Relaxed structures: NbRuAu

One point defect at a time was put into NbRuAu: Nb vacancy; Au-on-Nb antisite; Au vacancy. The perfect cell has 36 atoms. Its lattice was held, and the atoms relaxed.

NbRuAu (Cmcm), relaxed in PBEsol:
{"group": "Cmcm", "cell": {"a": 3.057, "b": 14.355, "c": 4.364}, "sites": [["Au", "4c", 0, 0.2268, 0.25], ["Nb", "4c", 0, 0.0909, 0.75], ["Ru", "4c", 0, 0.4372, 0.75]]}

A neutral Nb vacancy in NbRuAu (Cmcm), 36-atom cell, relaxed in r2SCAN:
{"group": "Imm2", "cell": {"a": 8.779, "b": 9.264, "c": 14.444}, "sites": [["Au", "2a", 0, 0, 0.6462], ["Au", "2b", 0, 0.5, 0.1444], ["Au", "4c", 0.2486, 0, 0.0985], ["Au", "4d", 0, 0.1624, 0.145], ["Au", "4d", 0, 0.336, 0.648], ["Au", "8e", 0.2495, 0.3312, 0.1049], ["Nb", "2b", 0, 0.5, 0.4629], ["Nb", "4c", 0.2431, 0, 0.7896], ["Nb", "4d", 0, 0.168, 0.4649], ["Nb", "4d", 0, 0.3229, 0.9638], ["Nb", "8e", 0.25, 0.1662, 0.2863], ["Ru", "2a", 0, 0, 0.3127], ["Ru", "2b", 0, 0.5, 0.8149], ["Ru", "4c", 0.2475, 0.5, 0.939], ["Ru", "4d", 0, 0.1716, 0.8124], ["Ru", "4d", 0, 0.3334, 0.309], ["Ru", "8e", 0.2425, 0.3294, 0.437]]}

A neutral Nb vacancy in NbRuAu (Cmcm), 36-atom cell, relaxed in PBEsol:
{"group": "Imm2", "cell": {"a": 8.728, "b": 9.172, "c": 14.355}, "sites": [["Au", "2a", 0, 0, 0.6471], ["Au", "2b", 0, 0.5, 0.1453], ["Au", "4c", 0.2493, 0, 0.0989], ["Au", "4d", 0, 0.1626, 0.1458], ["Au", "4d", 0, 0.3354, 0.6489], ["Au", "8e", 0.2495, 0.3312, 0.1037], ["Nb", "2b", 0, 0.5, 0.4641], ["Nb", "4c", 0.2439, 0, 0.7874], ["Nb", "4d", 0, 0.1679, 0.4661], ["Nb", "4d", 0, 0.3224, 0.9646], ["Nb", "8e", 0.2499, 0.3335, 0.7854], ["Ru", "2a", 0, 0, 0.3129], ["Ru", "2b", 0, 0.5, 0.815], ["Ru", "4c", 0.2471, 0.5, 0.9391], ["Ru", "4d", 0, 0.1703, 0.8124], ["Ru", "4d", 0, 0.333, 0.3094], ["Ru", "8e", 0.2437, 0.3311, 0.437]]}

A neutral Au-on-Nb antisite in NbRuAu (Cmcm), 36-atom cell, relaxed in r2SCAN:
{"group": "Imm2", "cell": {"a": 8.779, "b": 9.264, "c": 14.444}, "sites": [["Au", "2a", 0, 0, 0.6469], ["Au", "2a", 0, 0, 0.9714], ["Au", "2b", 0, 0.5, 0.144], ["Au", "4c", 0.2454, 0.5, 0.6013], ["Au", "4d", 0, 0.1621, 0.1477], ["Au", "4d", 0, 0.3338, 0.6486], ["Au", "8e", 0.2495, 0.3307, 0.1039], ["Nb", "2b", 0, 0.5, 0.4625], ["Nb", "4c", 0.2455, 0, 0.7861], ["Nb", "4d", 0, 0.167, 0.4656], ["Nb", "4d", 0, 0.3247, 0.9653], ["Nb", "8e", 0.2497, 0.1656, 0.2859], ["Ru", "2a", 0, 0, 0.3147], ["Ru", "2b", 0, 0.5, 0.8152], ["Ru", "4c", 0.2462, 0.5, 0.9397], ["Ru", "4d", 0, 0.1747, 0.8115], ["Ru", "4d", 0, 0.3325, 0.3078], ["Ru", "8e", 0.2403, 0.3304, 0.4347]]}

A neutral Au-on-Nb antisite in NbRuAu (Cmcm), 36-atom cell, relaxed in PBEsol:
{"group": "Imm2", "cell": {"a": 8.728, "b": 9.172, "c": 14.355}, "sites": [["Au", "2a", 0, 0, 0.6475], ["Au", "2a", 0, 0, 0.9732], ["Au", "2b", 0, 0.5, 0.1448], ["Au", "4c", 0.245, 0.5, 0.601], ["Au", "4d", 0, 0.1624, 0.1485], ["Au", "4d", 0, 0.3332, 0.6498], ["Au", "8e", 0.2495, 0.3306, 0.1027], ["Nb", "2b", 0, 0.5, 0.4636], ["Nb", "4c", 0.2466, 0, 0.7837], ["Nb", "4d", 0, 0.1668, 0.4668], ["Nb", "4d", 0, 0.324, 0.9662], ["Nb", "8e", 0.2499, 0.1658, 0.285], ["Ru", "2a", 0, 0, 0.3147], ["Ru", "2b", 0, 0.5, 0.8152], ["Ru", "4c", 0.2461, 0.5, 0.9396], ["Ru", "4d", 0, 0.1725, 0.8119], ["Ru", "4d", 0, 0.3322, 0.3082], ["Ru", "8e", 0.2412, 0.3319, 0.4346]]}

A neutral Au vacancy in NbRuAu (Cmcm), 36-atom cell, relaxed in r2SCAN:
{"group": "Imm2", "cell": {"a": 8.779, "b": 9.264, "c": 14.444}, "sites": [["Au", "2b", 0, 0.5, 0.6479], ["Au", "4c", 0.2478, 0, 0.6044], ["Au", "4d", 0, 0.1752, 0.645], ["Au", "4d", 0, 0.3302, 0.1447], ["Au", "8e", 0.2363, 0.1532, 0.1061], ["Nb", "2a", 0, 0, 0.4657], ["Nb", "2b", 0, 0.5, 0.9667], ["Nb", "4c", 0.2487, 0, 0.2875], ["Nb", "4d", 0, 0.1654, 0.9632], ["Nb", "4d", 0, 0.3337, 0.4635], ["Nb", "8e", 0.2497, 0.3323, 0.2827], ["Ru", "2a", 0, 0, 0.809], ["Ru", "2b", 0, 0.5, 0.3102], ["Ru", "4c", 0.2489, 0, 0.936], ["Ru", "4d", 0, 0.1667, 0.3104], ["Ru", "4d", 0, 0.3335, 0.8147], ["Ru", "8e", 0.2482, 0.1678, 0.4395]]}

A neutral Au vacancy in NbRuAu (Cmcm), 36-atom cell, relaxed in PBEsol:
{"group": "Imm2", "cell": {"a": 8.728, "b": 9.172, "c": 14.355}, "sites": [["Au", "2b", 0, 0.5, 0.6488], ["Au", "4c", 0.2476, 0, 0.6033], ["Au", "4d", 0, 0.1747, 0.646], ["Au", "4d", 0, 0.331, 0.1456], ["Au", "8e", 0.2371, 0.1541, 0.1053], ["Nb", "2a", 0, 0, 0.466], ["Nb", "2b", 0, 0.5, 0.9675], ["Nb", "4c", 0.2485, 0, 0.2865], ["Nb", "4d", 0, 0.1657, 0.9644], ["Nb", "4d", 0, 0.3337, 0.4647], ["Nb", "8e", 0.2496, 0.3324, 0.2819], ["Ru", "2a", 0, 0, 0.8091], ["Ru", "2b", 0, 0.5, 0.3104], ["Ru", "4c", 0.2491, 0, 0.9362], ["Ru", "4d", 0, 0.1666, 0.3099], ["Ru", "4d", 0, 0.3337, 0.8146], ["Ru", "8e", 0.2483, 0.1682, 0.4396]]}
